Magnetic moments of GeV2O4 (I212121)

The starting structure is that of Co2SiO4 (Imma), with Co replaced by V, and Si replaced by Ge.

VASP relaxed the atoms and the lattice in PBE+U, with PBE PAW potentials (O, V_pv, Ge_d), a 520 eV cutoff, Gaussian smearing of 0.05 eV, U = 3.25 eV on V d and 5×5×5 k-points along the computed cell's own vectors. r2SCAN was run once at that geometry, with no U, from the same starting spins. The spins are collinear and spin–orbit coupling is left out, so no moment has an orbital part. An atom's moment is the part within a sphere round it, so the atoms' moments needn't add up to the cell's. In a test, such moments on V to Ni lay typically 0.2 to 0.4 μB from measured ordered moments. In a test, a search of spin orders like the one below ended with antiparallel spins for three in four known antiferromagnets, and with parallel ones for seven in eight ferromagnets.

Computing times, on virtual CPUs of a shared Intel Xeon server
Method | k-points | Work | Runs | Total CPU time
PBE+U (VASP) | 5×5×5 | 1 cell of 28 atoms, relaxed | 6 | 9.8 h
r2SCAN (VASP) | 5×5×5 | 1 cell of 28 atoms, fixed geometry | 1 | 2.8 h
A total includes any relaxation, mostly from another method's geometry, and further runs for band edges, spin states, other properties or references, whose cells and meshes can differ.

The PBE+U formation energy is against the pure elements, each relaxed by the same method but with no U on V. It includes the fitted corrections of Wang et al. (2021) that the Materials Project uses: −0.687 eV for each O and −1.700 eV for each V. In a test on known compounds, such values lay typically 0.05 eV per atom from measured enthalpies, and over 0.18 in one case of ten. It doesn't show whether the crystal is stable against other compounds.

The crystal is orthorhombic (I212121). Its 28-atom cell in JSON:
{"lattice_angstrom": [[-3.0295, 6.0654, 4.3627], [3.0295, -6.0654, 4.3627], [3.0295, 6.0654, -4.3627]], "species": ["O", "O", "O", "O", "O", "O", "O", "O", "O", "O", "O", "O", "O", "O", "O", "O", "V", "V", "V", "V", "V", "V", "V", "V", "Ge", "Ge", "Ge", "Ge"], "fractional": [[0.8739, 0.7388, 0.617], [0.1261, 0.7431, 0.8649], [0.6218, 0.2569, 0.883], [0.3782, 0.2612, 0.6351], [0.1251, 0.2563, 0.3765], [0.8749, 0.2514, 0.1312], [0.3798, 0.7486, 0.1235], [0.6202, 0.7437, 0.3688], [0.7428, 0.75, 0.9935], [0.2572, 0.2506, 0.0072], [0.2566, 0.7494, 0.5065], [0.7434, 0.25, 0.4928], [0.9728, 0.2228, 0.75], [0.0272, 0.7772, 0.25], [0.4753, 0.7253, 0.75], [0.5247, 0.2747, 0.25], [0.8736, 0.5, 0.8736], [0.1264, 0.0, 0.6264], [0.123, 0.5, 0.123], [0.877, 0.0, 0.377], [0.2715, 0.0215, 0.25], [0.7285, 0.9785, 0.75], [0.0, 0.9941, 0.9941], [0.5, 0.0059, 0.5059], [0.5022, 0.3851, 0.1221], [0.4978, 0.6199, 0.8829], [0.763, 0.3801, 0.3779], [0.237, 0.6149, 0.6171]]}

Spin moments in μB, in the same order of atoms:
PBE+U: 0.00 0.00 0.00 0.00 0.00 0.00 0.00 0.00 0.00 0.00 0.00 0.00 0.00 0.00 0.00 0.00 2.61 2.61 −2.64 −2.64 2.66 2.66 −2.62 −2.62 0.00 0.00 0.00 0.00
r2SCAN: 0.00 0.00 0.00 0.00 0.00 0.00 0.00 0.00 0.00 0.00 0.00 0.00 0.00 0.00 0.00 0.00 2.48 2.48 −2.53 −2.53 2.56 2.56 −2.49 −2.49 0.00 0.00 0.00 0.00

Net spin moment of the 28-atom cell: PBE+U gives 0.00 μB, r2SCAN gives 0.01 μB
Formation energy: PBE+U gives −2.172 eV/atom
Volume: PBE+U gives 11.45 Å³ per atom

In PBE+U the state given has antiparallel spins that cancel, and a gap at the computed k-points. Its spins started with sizes of 3 μB on V. The crystal was first relaxed from a start with parallel spins, and two other patterns of signs were then tried at that geometry. The lower lay 168 meV per atom of V below the first state, so it was relaxed in its turn and is the one given. The first had parallel spins, with a net moment of 23.92 μB for this cell. An order that wasn't tried may lie lower. The relaxation kept the symmetry of the atoms and their starting spins. Any distortions of under 0.02 Å were then averaged out. The crystal started in the space group Imma and ended in I212121. That change may belong to this one state at 0 K, and need not be seen in a sample.